Relaxed structures: Sc2C3N6

In Sc2C3N6, one Sc atom in 8 was replaced by Ti or Pb. All runs used one cell of 44 atoms, in which the atoms and the lattice relaxed.

Sc2C3N6 (R-3c), relaxed in r2SCAN:
{"group": "R-3c", "cell": {"a": 5.959, "c": 28.96}, "sites": [["C", "18e", 0, 0.3026, 0.25], ["N", "36f", 0.0011, 0.4022, 0.957], ["Sc", "12c", 0, 0, 0.1649]]}

Sc2C3N6 (R-3c), relaxed in r2SCAN+rVV10:
{"group": "R-3c", "cell": {"a": 5.918, "c": 28.988}, "sites": [["C", "18e", 0, 0.3043, 0.25], ["N", "36f", 0.0006, 0.3992, 0.9571], ["Sc", "12c", 0, 0, 0.1651]]}

Ti substituting for Sc in Sc2C3N6 (R-3c), 1 in 8, spin-polarized, relaxed in r2SCAN (doubtful: the run may have ended in a false, metastable or unconverged electronic or spin state):
{"group": "R3", "cell": {"a": 5.918, "c": 57.877}, "sites": [["C", "9b", 0, 0.304, 0.8751], ["C", "9b", 0.0021, 0.3096, 0.3746], ["C", "9b", 0.005, 0.7013, 0.6255], ["C", "9b", 0.0295, 0.6668, 0.7915], ["N", "9b", 0.0002, 0.5989, 0.2719], ["N", "9b", 0.0006, 0.6013, 0.7712], ["N", "9b", 0.0008, 0.3997, 0.5215], ["N", "9b", 0.066, 0.3338, 0.562], ["N", "9b", 0.0661, 0.3342, 0.0614], ["N", "9b", 0.0665, 0.7324, 0.8117], ["N", "9b", 0.069, 0.7261, 0.3125], ["N", "9b", 0.0698, 0.3435, 0.3543], ["Sc", "3a", 0, 0, 0.0823], ["Sc", "3a", 0, 0, 0.1674], ["Sc", "3a", 0, 0, 0.3326], ["Sc", "3a", 0, 0, 0.4171], ["Sc", "3a", 0, 0, 0.5828], ["Sc", "3a", 0, 0, 0.8325], ["Sc", "3a", 0, 0, 0.9176], ["Ti", "3a", 0, 0, 0.6676]]}

Ti substituting for Sc in Sc2C3N6 (R-3c), 1 in 8, spin-polarized, relaxed in PBEsol:
{"group": "R3", "cell": {"a": 5.9, "c": 57.85}, "sites": [["C", "9b", 0.0002, 0.6992, 0.8752], ["C", "9b", 0.0324, 0.3568, 0.292], ["C", "9b", 0.0325, 0.3657, 0.7916], ["C", "9b", 0.0369, 0.6687, 0.0412], ["N", "9b", 0.0009, 0.5958, 0.5216], ["N", "9b", 0.0011, 0.4049, 0.7713], ["N", "9b", 0.0012, 0.4021, 0.2719], ["N", "9b", 0.007, 0.5981, 0.0209], ["N", "9b", 0.0121, 0.4174, 0.9788], ["N", "9b", 0.0714, 0.7371, 0.5621], ["N", "9b", 0.0716, 0.3342, 0.8118], ["N", "9b", 0.0732, 0.7388, 0.0614], ["Sc", "3a", 0, 0, 0.0823], ["Sc", "3a", 0, 0, 0.1676], ["Sc", "3a", 0, 0, 0.4174], ["Sc", "3a", 0, 0, 0.5829], ["Sc", "3a", 0, 0, 0.6671], ["Sc", "3a", 0, 0, 0.8327], ["Sc", "3a", 0, 0, 0.9179], ["Ti", "3a", 0, 0, 0.3329]]}

Ti substituting for Sc in Sc2C3N6 (R-3c), 1 in 8, spin-polarized, relaxed in r2SCAN+rVV10 (doubtful: the run may have ended in a false, metastable or unconverged electronic or spin state):
{"group": "R3", "cell": {"a": 5.875, "c": 57.936}, "sites": [["C", "9b", 0.0002, 0.6942, 0.8752], ["C", "9b", 0.0239, 0.3553, 0.2921], ["C", "9b", 0.0274, 0.3607, 0.7916], ["C", "9b", 0.0327, 0.6713, 0.0411], ["N", "9b", 0.0002, 0.3965, 0.2719], ["N", "9b", 0.0003, 0.6039, 0.5215], ["N", "9b", 0.0005, 0.6026, 0.7282], ["N", "9b", 0.0094, 0.6096, 0.0208], ["N", "9b", 0.0109, 0.4007, 0.9791], ["N", "9b", 0.0625, 0.7291, 0.5622], ["N", "9b", 0.0627, 0.3335, 0.1046], ["N", "9b", 0.063, 0.3336, 0.8119], ["Sc", "3a", 0, 0, 0.0825], ["Sc", "3a", 0, 0, 0.1674], ["Sc", "3a", 0, 0, 0.4171], ["Sc", "3a", 0, 0, 0.583], ["Sc", "3a", 0, 0, 0.6673], ["Sc", "3a", 0, 0, 0.8327], ["Sc", "3a", 0, 0, 0.9176], ["Ti", "3a", 0, 0, 0.3325]]}

Pb substituting for Sc in Sc2C3N6 (R-3c), 1 in 8, spin-polarized, relaxed in r2SCAN:
{"group": "R3", "cell": {"a": 6.04, "c": 58.21}, "sites": [["C", "9b", 0.0008, 0.6994, 0.1256], ["C", "9b", 0.005, 0.6957, 0.624], ["C", "9b", 0.0327, 0.366, 0.5414], ["C", "9b", 0.0578, 0.354, 0.0421], ["N", "9b", 0.0002, 0.4141, 0.7295], ["N", "9b", 0.0003, 0.5942, 0.7723], ["N", "9b", 0.0015, 0.5872, 0.2708], ["N", "9b", 0.0016, 0.4064, 0.5214], ["N", "9b", 0.0025, 0.2887, 0.3548], ["N", "9b", 0.0188, 0.615, 0.9771], ["N", "9b", 0.0724, 0.3344, 0.5614], ["N", "9b", 0.0725, 0.7376, 0.8122], ["Pb", "3a", 0, 0, 0.6692], ["Sc", "3a", 0, 0, 0.0837], ["Sc", "3a", 0, 0, 0.1679], ["Sc", "3a", 0, 0, 0.3315], ["Sc", "3a", 0, 0, 0.4185], ["Sc", "3a", 0, 0, 0.5819], ["Sc", "3a", 0, 0, 0.8326], ["Sc", "3a", 0, 0, 0.9169]]}

Pb substituting for Sc in Sc2C3N6 (R-3c), 1 in 8, spin-polarized, relaxed in PBEsol:
{"group": "R3", "cell": {"a": 6.017, "c": 58.217}, "sites": [["C", "9b", 0.0013, 0.7024, 0.1257], ["C", "9b", 0.0065, 0.699, 0.624], ["C", "9b", 0.0356, 0.3685, 0.5414], ["C", "9b", 0.0612, 0.3556, 0.0421], ["N", "9b", 0.0003, 0.5891, 0.7724], ["N", "9b", 0.0003, 0.4201, 0.7295], ["N", "9b", 0.0017, 0.5817, 0.2708], ["N", "9b", 0.0019, 0.4108, 0.5214], ["N", "9b", 0.0047, 0.2879, 0.3548], ["N", "9b", 0.0187, 0.6117, 0.977], ["N", "9b", 0.0769, 0.7417, 0.8122], ["N", "9b", 0.0773, 0.3346, 0.5613], ["Pb", "3a", 0, 0, 0.6692], ["Sc", "3a", 0, 0, 0.0838], ["Sc", "3a", 0, 0, 0.1679], ["Sc", "3a", 0, 0, 0.3314], ["Sc", "3a", 0, 0, 0.4185], ["Sc", "3a", 0, 0, 0.5819], ["Sc", "3a", 0, 0, 0.8326], ["Sc", "3a", 0, 0, 0.9168]]}

Pb substituting for Sc in Sc2C3N6 (R-3c), 1 in 8, spin-polarized, relaxed in r2SCAN+rVV10:
{"group": "R3", "cell": {"a": 5.996, "c": 58.263}, "sites": [["C", "9b", 0, 0.3024, 0.8747], ["C", "9b", 0.0009, 0.6978, 0.1256], ["C", "9b", 0.0061, 0.6949, 0.6241], ["C", "9b", 0.0559, 0.3519, 0.0421], ["N", "9b", 0.0006, 0.411, 0.7295], ["N", "9b", 0.0011, 0.5885, 0.2708], ["N", "9b", 0.0012, 0.4036, 0.5214], ["N", "9b", 0.0188, 0.6184, 0.9772], ["N", "9b", 0.0441, 0.3763, 0.0214], ["N", "9b", 0.0693, 0.3339, 0.5614], ["N", "9b", 0.0697, 0.7353, 0.8123], ["N", "9b", 0.0703, 0.7368, 0.1056], ["Pb", "3a", 0, 0, 0.6692], ["Sc", "3a", 0, 0, 0.0838], ["Sc", "3a", 0, 0, 0.1678], ["Sc", "3a", 0, 0, 0.3316], ["Sc", "3a", 0, 0, 0.4183], ["Sc", "3a", 0, 0, 0.5821], ["Sc", "3a", 0, 0, 0.8327], ["Sc", "3a", 0, 0, 0.9168]]}

Pb substituting for Sc in Sc2C3N6 (R-3c), 1 in 8, spin-polarized, relaxed in HSE06:
{"group": "R3", "cell": {"a": 6.07, "c": 57.877}, "sites": [["C", "9b", 0.0008, 0.701, 0.1256], ["C", "9b", 0.0037, 0.696, 0.624], ["C", "9b", 0.0342, 0.3673, 0.5414], ["C", "9b", 0.0554, 0.3579, 0.0422], ["N", "9b", 0.0011, 0.5926, 0.7723], ["N", "9b", 0.002, 0.5872, 0.2708], ["N", "9b", 0.0022, 0.4084, 0.5214], ["N", "9b", 0.0149, 0.2933, 0.355], ["N", "9b", 0.0178, 0.612, 0.9771], ["N", "9b", 0.0745, 0.7391, 0.8122], ["N", "9b", 0.0746, 0.335, 0.5613], ["N", "9b", 0.0803, 0.3337, 0.0628], ["Pb", "3a", 0, 0, 0.6689], ["Sc", "3a", 0, 0, 0.0835], ["Sc", "3a", 0, 0, 0.168], ["Sc", "3a", 0, 0, 0.3315], ["Sc", "3a", 0, 0, 0.4186], ["Sc", "3a", 0, 0, 0.5819], ["Sc", "3a", 0, 0, 0.8325], ["Sc", "3a", 0, 0, 0.917]]}
